Relaxed structures: GeSi2C2Sn

In GeSi2C2Sn, one Sn atom in 5 was replaced by As, Sb or Bi. All runs used one cell of 30 atoms, in which the atoms and the lattice relaxed.

GeSi2C2Sn (I-4m2), relaxed in rSCAN (GPAW):
{"group": "I-4m2", "cell": {"a": 3.494, "c": 15.181}, "sites": [["C", "4e", 0, 0, 0.3363], ["Ge", "2a", 0, 0, 0], ["Si", "4f", 0, 0.5, 0.5989], ["Sn", "2c", 0, 0.5, 0.25]]}

GeSi2C2Sn (I-4m2), relaxed in LDA (CP2K):
{"group": "I-4m2", "cell": {"a": 3.442, "c": 15.013}, "sites": [["C", "4e", 0, 0, 0.336], ["Ge", "2a", 0, 0, 0], ["Si", "4f", 0, 0.5, 0.5993], ["Sn", "2c", 0, 0.5, 0.25]]}

As substituting for Sn in GeSi2C2Sn (I-4m2), 1 in 5, relaxed in PBE (GPAW):
{"group": "I-4", "cell": {"a": 7.86, "c": 15.096}, "sites": [["As", "2b", 0, 0, 0.5], ["C", "4f", 0, 0.5, 0.0854], ["C", "8g", 0.0929, 0.8169, 0.5805], ["C", "8g", 0.0966, 0.7988, 0.9128], ["Ge", "2d", 0, 0.5, 0.75], ["Ge", "8g", 0.1043, 0.7977, 0.2476], ["Si", "4e", 0, 0, 0.1506], ["Si", "8g", 0.0922, 0.2997, 0.3514], ["Si", "8g", 0.1014, 0.2973, 0.6491], ["Sn", "8g", 0.1042, 0.2996, 0.0003]]}

As substituting for Sn in GeSi2C2Sn (I-4m2), 1 in 5, relaxed in LDA (CP2K):
{"group": "I-4", "cell": {"a": 7.682, "c": 14.808}, "sites": [["As", "2b", 0, 0, 0.5], ["C", "4f", 0, 0.5, 0.0851], ["C", "8g", 0.0933, 0.8158, 0.5806], ["C", "8g", 0.0966, 0.7986, 0.9133], ["Ge", "2d", 0, 0.5, 0.75], ["Ge", "8g", 0.1042, 0.7979, 0.2476], ["Si", "4e", 0, 0, 0.1509], ["Si", "8g", 0.0927, 0.2994, 0.3509], ["Si", "8g", 0.1012, 0.2973, 0.6495], ["Sn", "8g", 0.1041, 0.2996, 0.0004]]}

Sb substituting for Sn in GeSi2C2Sn (I-4m2), 1 in 5, relaxed in PBE (GPAW):
{"group": "I-4", "cell": {"a": 7.906, "c": 15.21}, "sites": [["C", "4e", 0, 0, 0.1637], ["C", "8g", 0.0984, 0.3029, 0.3356], ["C", "8g", 0.0986, 0.3002, 0.6632], ["Ge", "2b", 0, 0, 0.5], ["Ge", "8g", 0.1012, 0.2998, 0.9992], ["Sb", "2c", 0, 0.5, 0.25], ["Si", "4f", 0, 0.5, 0.5995], ["Si", "8g", 0.0968, 0.8018, 0.0995], ["Si", "8g", 0.103, 0.8005, 0.4005], ["Sn", "8g", 0.0997, 0.7991, 0.7506]]}

Sb substituting for Sn in GeSi2C2Sn (I-4m2), 1 in 5, relaxed in LDA (CP2K):
{"group": "I-4", "cell": {"a": 7.733, "c": 14.916}, "sites": [["C", "4e", 0, 0, 0.164], ["C", "8g", 0.0989, 0.3001, 0.6637], ["C", "8g", 0.0995, 0.301, 0.3359], ["Ge", "2b", 0, 0, 0.5], ["Ge", "8g", 0.1009, 0.3002, 0.9994], ["Sb", "2c", 0, 0.5, 0.25], ["Si", "4f", 0, 0.5, 0.5993], ["Si", "8g", 0.0975, 0.8017, 0.0989], ["Si", "8g", 0.1026, 0.8006, 0.401], ["Sn", "8g", 0.0992, 0.7991, 0.7507]]}

Bi substituting for Sn in GeSi2C2Sn (I-4m2), 1 in 5, relaxed in PBE (GPAW):
{"group": "I-4", "cell": {"a": 7.932, "c": 15.304}, "sites": [["Bi", "2c", 0, 0.5, 0.25], ["C", "4e", 0, 0, 0.1631], ["C", "8g", 0.1003, 0.3012, 0.6635], ["C", "8g", 0.1031, 0.2918, 0.3399], ["Ge", "2b", 0, 0, 0.5], ["Ge", "8g", 0.0996, 0.3013, 0.0002], ["Si", "4f", 0, 0.5, 0.5997], ["Si", "8g", 0.0997, 0.8026, 0.0983], ["Si", "8g", 0.1036, 0.8024, 0.4012], ["Sn", "8g", 0.0968, 0.7992, 0.7507]]}

Bi substituting for Sn in GeSi2C2Sn (I-4m2), 1 in 5, relaxed in rSCAN (GPAW):
{"group": "I-4", "cell": {"a": 7.874, "c": 15.164}, "sites": [["Bi", "2c", 0, 0.5, 0.25], ["C", "4e", 0, 0, 0.1633], ["C", "8g", 0.1003, 0.3012, 0.6636], ["C", "8g", 0.1031, 0.2918, 0.3397], ["Ge", "2b", 0, 0, 0.5], ["Ge", "8g", 0.0995, 0.3012, 0.0003], ["Si", "4f", 0, 0.5, 0.5992], ["Si", "8g", 0.0999, 0.8026, 0.0978], ["Si", "8g", 0.1036, 0.8025, 0.4017], ["Sn", "8g", 0.0967, 0.7991, 0.7507]]}

Bi substituting for Sn in GeSi2C2Sn (I-4m2), 1 in 5, relaxed in LDA (CP2K):
{"group": "I-4", "cell": {"a": 7.757, "c": 14.991}, "sites": [["Bi", "2c", 0, 0.5, 0.25], ["C", "4e", 0, 0, 0.1635], ["C", "8g", 0.1004, 0.3009, 0.6639], ["C", "8g", 0.1038, 0.2909, 0.34], ["Ge", "2b", 0, 0, 0.5], ["Ge", "8g", 0.0993, 0.3016, 0.0002], ["Si", "4f", 0, 0.5, 0.5996], ["Si", "8g", 0.1, 0.8027, 0.0978], ["Si", "8g", 0.1033, 0.8022, 0.4016], ["Sn", "8g", 0.0967, 0.7991, 0.7507]]}
